Relaxed structures: MnCr2WO8

Films of MnCr2WO8 were cut with (010) or (100) faces. Each has the bulk's composition, and bare surfaces. Indices refer to the conventional cell of the ordered crystal (Cmmm). The in-plane lattice was held at the bulk's, and all atoms relaxed.

The (010) surface of MnCr2WO8 (Cmmm), 9.6 Å film, spin-polarized, not the ground state, relaxed in r2SCAN:
36
Lattice="5.9045 0 0 0 6.3523 0 0 0 21.9638" pbc="T T F"
O 1.464 3.176 6.526
O 4.44 3.176 6.526
W 2.952 3.176 7.536
O 0 1.24 7.637
O 0 5.113 7.637
O 2.952 1.231 7.652
O 2.952 5.121 7.652
Mn 0 3.176 7.827
Cr 1.438 0 7.869
Cr 4.466 0 7.869
O 1.497 3.176 9.003
O 4.408 3.176 9.003
O 1.489 0 9.73
O 4.416 0 9.73
Mn 0 0 10.982
W 2.952 0 10.982
O 0 1.908 10.982
O 2.952 1.898 10.982
Cr 1.44 3.176 10.982
Cr 4.465 3.176 10.982
O 0 4.444 10.982
O 2.952 4.454 10.982
O 1.489 0 12.234
O 4.416 0 12.234
O 1.497 3.176 12.961
O 4.408 3.176 12.961
Cr 1.438 0 14.095
Cr 4.466 0 14.095
Mn 0 3.176 14.137
O 0 1.24 14.327
O 2.952 1.231 14.311
O 0 5.113 14.327
O 2.952 5.121 14.311
W 2.952 3.176 14.428
O 1.464 3.176 15.438
O 4.44 3.176 15.438

The (010) surface of MnCr2WO8 (Cmmm), 9.6 Å film, spin-polarized, not the ground state, relaxed in PBEsol:
36
Lattice="5.8367 0 0 0 6.3542 0 0 0 21.9638" pbc="T T F"
O 1.429 3.177 6.54
O 4.408 3.177 6.54
O 0 1.215 7.626
O 2.918 1.22 7.639
W 2.918 3.177 7.559
O 0 5.14 7.626
O 2.918 5.134 7.639
Mn 0 3.177 7.837
Cr 1.42 0 7.872
Cr 4.416 0 7.872
O 1.489 3.177 9.028
O 4.348 3.177 9.028
O 1.465 0 9.7
O 4.372 0 9.7
Mn 0 0 10.982
W 2.918 0 10.982
O 0 1.923 10.982
O 2.918 1.915 10.982
Cr 1.425 3.177 10.982
Cr 4.411 3.177 10.982
O 0 4.432 10.982
O 2.918 4.439 10.982
O 1.465 0 12.264
O 4.372 0 12.264
O 1.489 3.177 12.936
O 4.348 3.177 12.936
Cr 1.42 0 14.092
Cr 4.416 0 14.092
Mn 0 3.177 14.127
O 0 1.215 14.338
O 2.918 1.22 14.325
O 0 5.14 14.338
O 2.918 5.134 14.325
W 2.918 3.177 14.405
O 1.429 3.177 15.424
O 4.408 3.177 15.424

The (100) surface of MnCr2WO8 (Cmmm), 9.5 Å film, spin-polarized, not the ground state, relaxed in r2SCAN:
36
Lattice="5.9045 0 0 0 6.4579 0 0 0 21.8588" pbc="T T F"
O 0 0 6.458
O 2.952 0 6.594
Cr 1.438 0 7.548
Cr 4.466 0 7.548
O 1.587 1.995 7.479
O 4.318 1.995 7.479
O 1.587 4.463 7.479
O 4.318 4.463 7.479
Mn 0 3.229 7.682
W 2.952 3.229 7.876
O 0 0 8.888
O 2.952 0 9.021
O 0 3.229 9.66
O 2.952 3.229 9.654
Mn 0 0 10.929
W 2.952 0 10.929
O 1.492 1.261 10.929
O 4.413 1.261 10.929
Cr 1.368 3.229 10.929
Cr 4.537 3.229 10.929
O 1.492 5.197 10.929
O 4.413 5.197 10.929
O 0 3.229 12.198
O 2.952 3.229 12.205
O 2.952 0 12.838
O 0 0 12.97
W 2.952 3.229 13.983
Mn 0 3.229 14.176
Cr 1.438 0 14.31
Cr 4.466 0 14.31
O 1.587 1.995 14.379
O 4.318 1.995 14.379
O 1.587 4.463 14.379
O 4.318 4.463 14.379
O 2.952 0 15.265
O 0 0 15.401

The (100) surface of MnCr2WO8 (Cmmm), 9.5 Å film, spin-polarized, not the ground state, relaxed in PBEsol:
36
Lattice="5.8367 0 0 0 6.421 0 0 0 21.8588" pbc="T T F"
O 0 0 6.468
O 2.918 0 6.596
O 1.528 1.979 7.497
O 4.309 1.979 7.497
O 1.528 4.442 7.497
O 4.309 4.442 7.497
Cr 1.418 0 7.563
Cr 4.419 0 7.563
Mn 0 3.21 7.705
W 2.918 3.21 7.888
O 0 0 8.898
O 2.918 0 9.008
O 0 3.21 9.67
O 2.918 3.21 9.674
Mn 0 0 10.929
W 2.918 0 10.929
O 1.464 1.277 10.929
O 4.373 1.277 10.929
Cr 1.358 3.21 10.929
Cr 4.479 3.21 10.929
O 1.464 5.144 10.929
O 4.373 5.144 10.929
O 0 3.21 12.188
O 2.918 3.21 12.185
O 2.918 0 12.851
O 0 0 12.96
W 2.918 3.21 13.971
Mn 0 3.21 14.154
Cr 1.418 0 14.295
Cr 4.419 0 14.295
O 1.528 1.979 14.361
O 4.309 1.979 14.361
O 1.528 4.442 14.361
O 4.309 4.442 14.361
O 2.918 0 15.263
O 0 0 15.391
